Computed properties of Sc4SbAsS2 (R-3m)

Sc4SbAsS2 was modelled from Sc2BiS (R-3m) by replacing Bi by Sb, then making a 1 + 1 superlattice of Sb and As (0001) planes ({111} on the underlying cubic axes).

Our DFT code relaxed the cell in r2SCAN, with our DFT code's soft PAW datasets, plane waves to 500 eV, Gaussian smearing of 0.1 eV. A copy was also relaxed with the hybrid HSE06 (our DFT code) and PBEsol (our DFT code).

Computing times, on virtual CPUs of a shared AMD EPYC server
Method | k-points | One run
r2SCAN (our DFT code) | 11×11×11 | 1.8 min on 1 CPU
r2SCAN (VASP) | 11×11×11 | not given
PBEsol (our DFT code) | 11×11×11 | 91 s on 1 CPU
rMS-RPBEl (VASP) | 11×11×11 | not given
MS2 (VASP) | 11×11×11 | not given
HSE06 (our DFT code) | 10×10×10 | 40 s on 16 CPUs
HSE12s (our DFT code) | 10×10×10 | 49 s on 16 CPUs
One run is the wall time to compute the 8-atom cell from scratch, at fixed geometry with those k-points, plus any analysis of its bands, orbitals and charges, which differs between methods.

The formation energy's elemental references include the S8 molecule. HSE06 tends to make a metal's bands too wide and its moments too large, so a GGA is often nearer to measurement. The density of states is a broadened average over interpolated bands, and can be 20% or more from the value at the Fermi level itself.

data_Sc4SbAsS2
_symmetry_space_group_name_H-M 'R-3m'
_symmetry_Int_Tables_number 166
_cell_length_a 3.835
_cell_length_b 3.835
_cell_length_c 38.046
_cell_angle_alpha 90
_cell_angle_beta 90
_cell_angle_gamma 120
loop_
_atom_site_label
_atom_site_fract_x
_atom_site_fract_y
_atom_site_fract_z
S1 0 0 0.2531
Sc1 0 0 0.1183
Sc2 0 0 0.3735
As1 0 0 0
Sb1 0 0 0.5

At 0 K, PBEsol finds no imaginary vibration at the zone centre.

Property | Method and value
Formation energy (eV/atom) | r2SCAN gives −1.740, HSE06 gives −1.678, PBEsol gives −1.596
Volume per atom (Å³) | r2SCAN gives 20.19, HSE06 gives 19.99, PBEsol gives 19.42
Bulk modulus (GPa) | PBEsol gives 93
Density of states within 0.4 eV of E_F (states/eV per atom) | r2SCAN gives 0.42, HSE06 gives 0.34, PBEsol gives 0.43
Shear modulus (GPa) | PBEsol gives 57
Debye temperature from elasticity (K) | PBEsol gives 428

It has no band gap in r2SCAN, and the states at the Fermi level are mainly Sc d. It has none in HSE06 or HSE12s either.